Relaxed structures: Fe2CoAl4

One point defect at a time was put into Fe2CoAl4: Co vacancy; Al interstitial. The perfect cell has 28 atoms. Its lattice was held, and the atoms relaxed.

A neutral Co vacancy in Fe2CoAl4 (I4/mmm), 28-atom cell, relaxed in r2SCAN:
{"group": "I4/mmm", "cell": {"a": 7.953, "c": 11.345}, "sites": [["Al", "16n", 0, 0.2477, 0.3723], ["Al", "16n", 0, 0.2542, 0.1216], ["Co", "2b", 0, 0, 0.5], ["Co", "4d", 0, 0.5, 0.25], ["Fe", "8f", 0.25, 0.25, 0.25], ["Fe", "8h", 0.2463, 0.2463, 0.5]]}

A neutral Co vacancy in Fe2CoAl4 (I4/mmm), 28-atom cell, relaxed in PBEsol:
{"group": "I4/mmm", "cell": {"a": 7.947, "c": 11.322}, "sites": [["Al", "16n", 0, 0.2478, 0.3724], ["Al", "16n", 0, 0.2529, 0.1211], ["Co", "2b", 0, 0, 0.5], ["Co", "4d", 0, 0.5, 0.25], ["Fe", "8f", 0.25, 0.25, 0.25], ["Fe", "8h", 0.246, 0.246, 0.5]]}

A neutral Al interstitial in Fe2CoAl4 (I4/mmm), 28-atom cell, relaxed in r2SCAN:
{"group": "I4/mmm", "cell": {"a": 7.953, "c": 11.345}, "sites": [["Al", "2a", 0, 0, 0], ["Al", "16n", 0, 0.242, 0.3798], ["Al", "16n", 0, 0.2736, 0.138], ["Co", "4c", 0, 0.5, 0], ["Co", "4e", 0, 0, 0.2426], ["Fe", "8f", 0.25, 0.25, 0.25], ["Fe", "8h", 0.2384, 0.2384, 0]]}

A neutral Al interstitial in Fe2CoAl4 (I4/mmm), 28-atom cell, relaxed in PBEsol:
{"group": "I4/mmm", "cell": {"a": 7.947, "c": 11.322}, "sites": [["Al", "2a", 0, 0, 0], ["Al", "16n", 0, 0.2416, 0.38], ["Al", "16n", 0, 0.275, 0.1387], ["Co", "4c", 0, 0.5, 0], ["Co", "4e", 0, 0, 0.2424], ["Fe", "8f", 0.25, 0.25, 0.25], ["Fe", "8h", 0.2378, 0.2378, 0]]}
